Relaxed structures: Mn3As

In Mn3As, one As atom in 8 was replaced by Al, Ge or Pb. All runs used one cell of 32 atoms, in which the atoms and the lattice relaxed.

Mn3As (started in P21/m), spin-polarized, relaxed in PBEsol (doubtful):
{"group": "Cmcm", "cell": {"a": 3.59, "b": 15.14, "c": 3.605}, "sites": [["As", "4c", 0, 0.1573, 0.75], ["Mn", "4c", 0, 0.0516, 0.25], ["Mn", "4c", 0, 0.3137, 0.75], ["Mn", "4c", 0, 0.4512, 0.25]]}

Al substituting for As in Mn3As (P21/m), 1 in 8, spin-polarized, relaxed in PBEsol (doubtful):
32
Lattice="0 0 7.2261 7.1959 0.0012 -3.6131 1.8002 7.5516 -3.6131" pbc="T T T"
Mn 7.198 6.837 -4.516
Mn 5.397 0.764 -2.743
Mn 3.609 2.792 -2.696
Mn 7.184 2.807 -2.696
As 3.596 5.161 -2.709
As 7.201 5.181 -2.722
Mn 1.809 6.813 -2.717
Mn 5.389 6.811 -2.704
Mn 3.572 0.725 -0.903
Mn 7.221 0.724 -0.903
As 1.796 2.38 -0.903
Al 5.399 2.357 -0.903
Mn 1.789 4.748 -0.903
Mn 5.406 4.847 -0.903
Mn 3.597 6.757 -0.903
Mn 7.2 6.76 -0.903
Mn 1.799 0.785 0.903
Mn 5.397 0.764 0.937
Mn 3.609 2.792 0.889
Mn 7.184 2.807 0.89
As 3.596 5.161 0.902
As 7.201 5.181 0.916
Mn 1.809 6.813 0.911
Mn 5.389 6.811 0.898
Mn 3.591 0.737 2.71
Mn 7.205 0.744 2.71
As 1.798 2.377 2.71
As 5.397 2.375 2.71
Mn 1.799 4.744 2.71
Mn 5.404 4.75 2.71
Mn 3.599 6.757 2.71
Mn 1.799 0.785 4.517

Ge substituting for As in Mn3As (P21/m), 1 in 8, spin-polarized, relaxed in PBEsol (doubtful):
32
Lattice="0 0 7.2133 7.185 -0.0036 -3.6066 1.7925 7.5778 -3.6066" pbc="T T T"
Mn 7.181 6.804 -4.508
Mn 5.389 0.774 -2.711
Mn 3.604 2.811 -2.694
Mn 7.178 2.813 -2.694
As 3.588 5.185 -2.704
As 7.18 5.188 -2.706
Mn 1.795 6.832 -2.707
Mn 5.382 6.833 -2.705
Mn 3.588 0.741 -0.902
Mn 7.188 0.736 -0.902
As 1.794 2.384 -0.902
Ge 5.391 2.4 -0.902
Mn 1.784 4.758 -0.902
Mn 5.385 4.801 -0.902
Mn 3.589 6.792 -0.902
Mn 7.182 6.79 -0.902
Mn 1.796 0.782 0.901
Mn 5.389 0.774 0.908
Mn 3.604 2.811 0.89
Mn 7.178 2.813 0.89
As 3.588 5.185 0.9
As 7.18 5.188 0.903
Mn 1.795 6.832 0.903
Mn 5.382 6.833 0.901
Mn 3.592 0.742 2.705
Mn 7.187 0.741 2.705
As 1.798 2.383 2.705
As 5.39 2.38 2.705
Mn 1.793 4.756 2.705
Mn 5.384 4.756 2.705
Mn 3.587 6.788 2.705
Mn 1.796 0.782 4.509

Pb substituting for As in Mn3As (P21/m), 1 in 8, spin-polarized, relaxed in PBEsol (doubtful):
32
Lattice="0 0 7.2773 7.2485 0.0034 -3.6387 1.8157 7.6429 -3.6387" pbc="T T T"
Mn 7.253 6.867 -4.548
Mn 7.346 2.843 -2.861
Mn 5.439 0.743 -2.762
As 3.615 5.229 -2.738
As 7.267 5.244 -2.744
Mn 1.823 6.879 -2.735
Mn 5.432 6.891 -2.743
Mn 3.608 0.702 -0.91
Mn 7.257 0.696 -0.91
As 1.886 2.373 -0.91
Pb 5.435 2.619 -0.91
Mn 1.802 4.783 -0.91
Mn 5.45 5.158 -0.91
Mn 3.616 6.838 -0.91
Mn 7.269 6.849 -0.91
Mn 5.439 0.743 0.943
Mn 1.808 0.762 0.908
As 3.615 5.229 0.918
As 7.267 5.244 0.924
Mn 1.823 6.879 0.915
Mn 5.432 6.891 0.923
Mn 3.525 2.83 1.048
Mn 7.346 2.843 1.042
Mn 3.609 0.724 2.729
Mn 7.27 0.737 2.729
As 1.732 2.367 2.729
As 5.439 2.379 2.729
Mn 1.824 4.778 2.729
Mn 5.442 4.797 2.729
Mn 3.624 6.832 2.729
Mn 3.525 2.83 4.41
Mn 1.808 0.762 4.55
